Relaxed structures: TaNbC2

Films of TaNbC2 with (010) faces were cut to different thicknesses. Each has the bulk's composition, and bare surfaces. Indices refer to the conventional cell of the ordered crystal (C2/m). On the cubic axes of the simpler crystal in which Nb and Ta aren't told apart, (010) is of the type {110}. The in-plane lattice was held at the bulk's, and all atoms relaxed.

TaNbC2 (C2/m), relaxed in PBEsol:
{"group": "C2/m", "cell": {"a": 10.423, "b": 3.142, "c": 5.447, "beta": 100.04}, "sites": [["C", "2a", 0, 0, 0], ["C", "2d", 0, 0.5, 0.5], ["C", "4i", 0.2492, 0, 0.7537], ["Nb", "4i", 0.1264, 0, 0.3764], ["Ta", "4i", 0.1243, 0.5, 0.8741]]}

The (010) surface of TaNbC2 (C2/m), 4.7 Å film, relaxed in PBEsol:
24
Lattice="5.4471 0.0019 0 -1.8205 10.2629 0 0 0 16.1432" pbc="T T F"
C 2.722 0.002 6.472
C 0.88 2.562 6.495
C 4.535 5.135 6.518
C 2.743 7.705 6.495
Ta 4.544 1.27 6.663
Nb 2.73 3.835 6.67
Nb 0.893 6.433 6.67
Ta -0.921 8.998 6.663
C 5.445 0.003 8.072
Nb 1.823 1.29 8.072
C 3.655 2.545 8.072
Ta 0.006 3.852 8.072
C 1.811 5.134 8.072
Ta 3.617 6.416 8.072
C -0.032 7.723 8.072
Nb 1.8 8.978 8.072
Ta 4.544 1.27 9.48
Nb 2.73 3.834 9.473
Nb 0.893 6.433 9.473
Ta -0.921 8.998 9.48
C 0.88 2.562 9.648
C 4.535 5.135 9.625
C 2.743 7.705 9.648
C 2.722 0.002 9.671

The (010) surface of TaNbC2 (C2/m), 6.3 Å film, relaxed in PBEsol:
32
Lattice="5.4471 0.0019 0 -1.8205 10.2629 0 0 0 17.7143" pbc="T T F"
C 2.721 0.003 6.508
C 0.885 2.548 6.506
C 4.535 5.135 6.505
C 2.737 7.72 6.506
Ta 4.546 1.267 6.697
Nb 2.731 3.833 6.666
Nb 0.891 6.435 6.666
Ta -0.924 9.001 6.697
Nb 1.825 1.288 8.026
C 3.65 2.552 8.04
Ta 0.007 3.852 7.973
C 1.811 5.134 8.006
Ta 3.615 6.416 7.973
C -0.028 7.716 8.04
Nb 1.797 8.98 8.026
C 5.445 0.004 8.068
C 4.535 5.135 9.646
C 2.721 0.003 9.708
Ta 4.526 1.285 9.742
C 0.882 2.585 9.675
Nb 2.708 3.849 9.689
Nb 0.914 6.42 9.689
C 2.74 7.683 9.675
Ta -0.904 8.984 9.742
Nb 1.802 1.304 11.048
Ta -0.014 3.87 11.017
Ta 3.636 6.399 11.017
Nb 1.82 8.964 11.048
C 5.445 0.004 11.21
C 3.647 2.589 11.208
C 1.811 5.134 11.206
C -0.025 7.68 11.208

The (010) surface of TaNbC2 (C2/m), 7.9 Å film, relaxed in PBEsol:
40
Lattice="5.4471 0.0019 0 -1.8205 10.2629 0 0 0 19.2853" pbc="T T F"
C 2.721 0.003 6.486
C 0.865 2.565 6.495
C 4.534 5.136 6.51
C 2.756 7.704 6.495
Ta 4.549 1.276 6.701
Nb 2.735 3.844 6.693
Nb 0.886 6.425 6.693
Ta -0.928 8.993 6.701
Nb 1.828 1.295 7.978
Ta 0.008 3.855 7.99
C 1.811 5.135 8.042
Ta 3.613 6.415 7.99
Nb 1.793 8.974 7.978
C 5.444 0.004 8.07
C 3.651 2.559 8.055
C -0.03 7.71 8.055
C 2.721 0.003 9.643
Ta 4.535 1.28 9.643
C 0.889 2.575 9.643
Nb 2.719 3.844 9.643
C 4.534 5.136 9.643
Nb 0.903 6.425 9.643
C 2.732 7.694 9.643
Ta -0.914 8.989 9.643
C 5.444 0.004 11.215
C 3.651 2.559 11.23
C 1.811 5.135 11.244
C -0.03 7.71 11.23
Nb 1.828 1.295 11.307
Ta 0.008 3.855 11.295
Ta 3.613 6.415 11.295
Nb 1.793 8.974 11.307
Ta 4.549 1.276 12.584
Nb 2.735 3.844 12.592
Nb 0.886 6.425 12.592
Ta -0.928 8.993 12.584
C 2.721 0.003 12.799
C 0.865 2.565 12.79
C 4.534 5.136 12.775
C 2.756 7.704 12.79
